Tetragonal ZrV2MoN2 from first principles

This crystal was built from ZrTa2MoN2 (P4mm; itself made from TaMoN by substitution) by replacing Ta by V.

How was it computed?
The DFT code relaxed the cell in PBEsol, with the DFT code's soft PAW datasets, plane waves to 420 eV, Gaussian smearing of 0.1 eV. A copy was also relaxed with the machine-learned potential SevenNet-0.

Computing times, on virtual CPUs of a shared Intel Xeon (Granite Rapids) server
Method | k-points | One run
PBEsol | 13×13×5 | 48 s on 1 CPU
SevenNet-0 | n/a | under 1 s on 1 CPU
One run is the wall time to compute the 6-atom cell from scratch, at fixed geometry with those k-points, plus any analysis of its bands, orbitals and charges, which differs between methods.

The plasma energy is the unscreened one, from the bands' slopes on the Fermi surface, which was sampled on a fine grid of its own, and not on the k-mesh. It is not the plasmon's energy, which is shifted by transitions between bands. Among metals that have been measured, Drude fits to optical data mostly come within 10% of such values for simple and noble metals. They are up to about 40% lower for transition metals and their compounds, and lower still for strongly correlated ones. The mean over directions is a root mean square. The product ρλ of resistivity and mean free path follows from the Fermi surface alone, which was sampled on a fine grid of its own, and not on the k-mesh. It assumes one mean free path λ for all electrons, and gives neither ρ nor λ by itself. The smaller it is, the less resistivity a thin film's or wire's surfaces add. As a guide to real films it is rough: among metals that have been measured, fits to resistivity against thickness match it for some, and are larger for most, at times tenfold. The mean over directions is a harmonic one, and can be far from the value in any one direction: here the values in the basal plane and along c differ by a factor of up to 1.5.

What does the calculation predict?
Formation energy (eV/atom): PBEsol gives −0.828, SevenNet-0 gives −0.786
Volume per atom (Å³): PBEsol gives 11.85, SevenNet-0 gives 12.41
Drude plasma energy (mean over directions), in eV: PBEsol gives 4.21
Resistivity times mean free path, ρλ (mean over directions), in 10⁻¹⁶ Ω m²: PBEsol gives 10.3

It has no band gap in PBEsol, and the states at the Fermi level are mainly V d and Mo d.

What is known of its stability?
At 0 K, SevenNet-0 finds it unstable, with imaginary vibration in a supercell of 24 atoms (down to 133i cm⁻¹).

Where are the atoms?
data_ZrV2MoN2
_symmetry_space_group_name_H-M 'P4mm'
_symmetry_Int_Tables_number 99
_cell_length_a 2.862
_cell_length_b 2.862
_cell_length_c 8.678
_cell_angle_alpha 90
_cell_angle_beta 90
_cell_angle_gamma 90
loop_
_atom_site_label
_atom_site_fract_x
_atom_site_fract_y
_atom_site_fract_z
N1 0 0 0.3781
N2 0.5 0.5 0.6282
Zr1 0 0 0.1232
Mo1 0.5 0.5 0.8579
V1 0 0 0.6121
V2 0.5 0.5 0.4004